Tetragonal Hf2GeSiS2 from first principles

Hf2GeSiS2 was derived from Zr2GeSiS2 (P-4m2; itself made from ZrGeSe by substitution) by replacing Zr by Hf.

Method
PBEsol: plane-wave DFT (VASP), gave the structure
PET-OMat-S: machine-learned potential, relaxed for itself

Computing times, on virtual CPUs of a shared server
Method | k-points | One run
PBEsol (VASP) | 7×7×3 | not given
r2SCAN (GPAW) | 7×7×3 | 1.9 min on 2 CPUs
HSE06 (VASP) | 4×4×2 | not given
PET-OMat-S | n/a | under 1 s on 1 CPU
One run is the wall time to compute the 6-atom cell from scratch, at fixed geometry with those k-points, plus any analysis of its bands, orbitals and charges, which differs between methods.

The formation energy's elemental references include the S8 molecule.

Structure
{"space_group": "P-4m2 (No. 115)", "abc_angstrom": [3.54, 3.54, 7.889], "angles": [90, 90, 90], "sites": [["Si", "1b", 0.5, 0.5, 0], ["S", "2g", 0, 0.5, 0.3813], ["Ge", "1a", 0, 0, 0], ["Hf", "2g", 0.5, 0, 0.2728]]}

Properties
Property | PBEsol | PET-OMat-S
Formation energy (eV/atom) | −1.215 | −1.095
Volume per atom (Å³) | 16.48 | 17.09
Bulk modulus (GPa) | n/a | 128

It has no band gap in PBEsol.

Stability
At 0 K, PET-OMat-S finds no imaginary vibration in a supercell of 24 atoms.